Crystal record: TiAg3 (P4/nmm)

The starting structure is a calculated one from the Alexandria database (agm005542417).

The geometry is from r2SCAN (VASP, 450 eV cutoff) under symmetry constraints. Values from PBEsol (VASP) and the machine-learned potential PET-MAD-S 1.6 follow a separate relaxation.

Computing times, on virtual CPUs of a shared Intel Xeon server
Method | k-points | One run
r2SCAN (VASP) | 13×13×2 | not given
r2SCAN (GPAW) | 13×13×2 | 2.9 min on 8 CPUs
PBEsol (VASP) | 13×13×2 | not given
OFR2 (VASP) | 13×13×2 | not given
LAK (VASP) | 13×13×2 | not given
HSE06 (VASP) | 10×10×2 | not given
PET-MAD-S 1.6 | n/a | under 1 s on 1 CPU
One run is the wall time to compute the 8-atom cell from scratch, at fixed geometry with those k-points, plus any analysis of its bands, orbitals and charges, which differs between methods. HSE06 (VASP) takes its exact exchange from every second k-point along each axis.

The density of states is a broadened average over interpolated bands, and can be 20% or more from the value at the Fermi level itself.

Property | r2SCAN | PBEsol | PET-MAD-S 1.6
Formation energy (eV/atom) | −0.031 | −0.040 | −0.037
Volume per atom (Å³) | 17.22 | 16.60 | 17.27
Bulk modulus (GPa) | n/a | n/a | 98
Density of states at E_F (states/eV per atom) | 0.32 | 0.35 | n/a

It has no band gap in r2SCAN, and the states at the Fermi level are mainly Ti d and Ag p. It has none in HSE06 either.

At 0 K, PET-MAD-S 1.6 finds no imaginary vibration in a supercell of 32 atoms.

The crystal is tetragonal (P4/nmm). Its primitive cell in extended XYZ format, in Å:
8
Lattice="2.8837 0 0 0 2.8837 0 0 0 16.5706" pbc="T T T"
Ti 1.442 0 0.951
Ti 0 1.442 15.619
Ag 1.442 0 5.168
Ag 0 1.442 11.403
Ag 1.442 0 9.324
Ag 0 1.442 7.246
Ag 1.442 0 13.497
Ag 0 1.442 3.073